Co4AlGa3 (Im-3m)

Co4AlGa3 was built from CoGa (Pm-3m) by replacing 25% of the Ga by Al in an ordered pattern.

Our DFT code relaxed the cell in PBE, with our DFT code's soft PAW datasets, plane waves to 420 eV, Gaussian smearing of 0.1 eV. A copy was also relaxed with the machine-learned potential PET-OMat-S, r2SCAN (our DFT code) and LDA (VASP).

Computing times, on virtual CPUs of a shared Intel Xeon (Granite Rapids) server
Method | k-points | One run
PBE (our DFT code) | 9×9×9 | 32 s on 1 CPU
LDA (VASP) | 9×9×9 | not given
r2SCAN (our DFT code) | 9×9×9 | 27 s on 1 CPU
PET-OMat-S | n/a | under 1 s on 1 CPU
One run is the wall time to compute the 8-atom cell from scratch, at fixed geometry with those k-points, plus any analysis of its bands, orbitals and charges, which differs between methods.

The density of states is a broadened average over interpolated bands, and can be 20% or more from the value at the Fermi level itself. The properties listed below are for a state with no moment on Co.

Formation energy (eV/atom): PBE gives −0.340, PET-OMat-S gives −0.354, r2SCAN gives −0.270, LDA gives −0.475
Volume per atom (Å³): PBE gives 11.86, PET-OMat-S gives 11.87, r2SCAN gives 11.43, LDA gives 11.08
Bulk modulus (GPa): PBE gives 179, PET-OMat-S gives 173, r2SCAN gives 202
Density of states within 0.4 eV of E_F (states/eV per atom): PBE gives 0.56, r2SCAN gives 0.47, LDA gives 0.51
Shear modulus (GPa): PBE gives 77, PET-OMat-S gives 68, r2SCAN gives 98
Debye temperature from elasticity (K): PBE gives 445, PET-OMat-S gives 419, r2SCAN gives 498

It has no band gap in PBE, and the states at the Fermi level are mainly Co d.

At 0 K, PBE finds no imaginary vibration at the zone centre.

The crystal is cubic, Im-3m (No. 229), with a = 5.747 Å. Its sites are Co 8c (1/4, 1/4, 1/4); Al 2a (0, 0, 0); Ga 6b (0, 0, 1/2).